Computed properties of Sc4GaGeC2 (P-6m2)

The starting structure is a calculated one from the Open Quantum Materials Database.

How was it computed?
r2SCAN: meta-GGA DFT (our DFT code), gave the structure
HSE06: hybrid DFT (our DFT code), at the r2SCAN geometry
PBEsol: plane-wave DFT (our DFT code), relaxed for itself
MACE-MPA-0: machine-learned potential, relaxed for itself

Computing times, on virtual CPUs of a shared AMD EPYC server
Method | k-points | One run
r2SCAN (our DFT code) | 12×12×3 | 50 s on 1 CPU
r2SCAN (VASP) | 12×12×3 | not given
PBEsol (our DFT code) | 12×12×3 | 26 s on 1 CPU
r2SCAN+SOC (our DFT code) | 12×12×3 | 97 s on 1 CPU
HSE06 (our DFT code) | 11×11×3 | 56 s on 6 CPUs
HISS (our DFT code) | 11×11×3 | 50 s on 6 CPUs
MACE-MPA-0 | n/a | under 1 s on 1 CPU
One run is the wall time to compute the 8-atom cell from scratch, at fixed geometry with those k-points, plus any analysis of its bands, orbitals and charges, which differs between methods.

The formation energy's elemental references include diamond-cubic C. HSE06 tends to make a metal's bands too wide and its moments too large, so a GGA is often nearer to measurement. The density of states is a broadened average over interpolated bands, and can be 20% or more from the value at the Fermi level itself.

Where are the atoms?
Hexagonal, P-6m2 (No. 187), with a = 3.308 Å, c = 14.323 Å
C 2h (1/3, 2/3, 0.2554)
Sc 2i (2/3, 1/3, 0.3411), 2g (0, 0, 0.1687)
Ga 1e (2/3, 1/3, 0)
Ge 1b (0, 0, 1/2)

What does the calculation predict?
Formation energy (eV/atom): r2SCAN gives −0.735, PBEsol gives −0.637, MACE-MPA-0 gives −0.624
Volume per atom (Å³): r2SCAN gives 16.96, PBEsol gives 16.52, MACE-MPA-0 gives 16.89
Bulk modulus (GPa): PBEsol gives 100, MACE-MPA-0 gives 84
Density of states at E_F (states/eV per atom): r2SCAN gives 0.32, HSE06 gives 0.20, PBEsol gives 0.44
Shear modulus (GPa): PBEsol gives 65, MACE-MPA-0 gives 59
Debye temperature from elasticity (K): PBEsol gives 501, MACE-MPA-0 gives 477
Highest phonon at Γ (cm⁻¹): PBEsol gives 567, MACE-MPA-0 gives 453

It has no band gap in r2SCAN, and the states at the Fermi level are mainly Sc d and Ga p. It has none in HSE06 or HISS either.

What is known of its stability?
At 0 K, PBEsol finds no imaginary vibration at the zone centre, though MACE-MPA-0 finds it unstable, with imaginary vibration in a supercell of 32 atoms (down to 41i cm⁻¹).